Monoclinic LiVSe3 from first principles

This crystal was modelled from CuVO3 (Cm) by replacing Cu by Li, then replacing O by Se.

The geometry is from r2SCAN (our DFT code, 500 eV cutoff) under symmetry constraints. Single-point runs followed with the hybrid HSE06 (VASP) and PBEsol+U (our DFT code; an effective U of 4 eV on V d (orthogonalised atomic orbitals)). Values from PBEsol (VASP) follow a separate relaxation.

Computing times, on virtual CPUs of a shared AMD EPYC server
Method | k-points | One run
r2SCAN (our DFT code) | 7×5×7 | 72 s on 1 CPU
PBEsol (VASP) | 7×5×7 | not given
PBEsol+U (our DFT code) | 7×5×7 | 62 s on 1 CPU
r2SCAN+D3(BJ)-ATM (our DFT code) | 7×5×7 | 38 s on 1 CPU
r2SCANh (our DFT code) | 4×3×4 | 64 s on 1 CPU
HSE06 (VASP) | 4×3×4 | not given
PBEsol+DMFT (w2dynamics) | 10×6×10 | not given
One run is the wall time to compute the 5-atom cell from scratch, at fixed geometry with those k-points, plus any analysis of its bands, orbitals and charges, which differs between methods. DMFT's k-points and times are for primitive cells, which can have fewer atoms, and one run covers its bands and all the iterations of its loop.

An atom moved by 1.3 Å as the cell relaxed, so its bonds may not be those that it was built with.

Property | Method and value
Band gap (eV) | r2SCAN gives 0.77, HSE06 gives 1.40, PBEsol gives 0.53, PBEsol+U gives 0.91
Formation energy (eV/atom) | r2SCAN gives −0.768, PBEsol gives −0.572
Volume per atom (Å³) | r2SCAN gives 25.79, PBEsol gives 23.97
Bulk modulus (GPa) | PBEsol gives 21
Harmonic-mean electron mass (m_e) | r2SCAN gives 1.563, PBEsol gives 1.397
Harmonic-mean hole mass (m_e) | r2SCAN gives 1.32, PBEsol gives 1.16, PBEsol+U gives 1.26
Shear modulus (GPa) | PBEsol gives 5
Debye temperature from elasticity (K) | PBEsol gives 134
Highest TO phonon at Γ (cm⁻¹) | r2SCAN gives 420, PBEsol gives 411

In r2SCAN the gap is indirect; the valence edge is mainly Se p; the conduction edge is mainly V d. Dynamical mean-field theory (PBEsol+DMFT in w2dynamics; U = 4.9 eV and J = 0.64 eV on V d; a static U of 3 eV on Se p) describes the paramagnet at 600 K. Such results depend on U and J, and a gap is typically 0.6 eV off. The paramagnet is an insulator, whose states are 9% V d just below the gap and 74% just above. It has a gap of about 0.7 eV and no large unscreened d moment.

At 0 K, r2SCAN finds no imaginary vibration at the zone centre.

The crystal is monoclinic, Cm (No. 8), with a = 12.884 Å, b = 3.891 Å, c = 5.738 Å, β = 116.3°. Its sites are Se 2a (0.1887, 0, 0.437), 2a (0.4997, 0, 0.689), 2a (0.8205, 0, 0.081); V 2a (0.3320, 0, 0.331); Li 2a (0.0044, 0, 0.987). Li has 4 Se at 2.57 to 2.65 Å; V has 4 Se at 2.19 to 2.38 Å.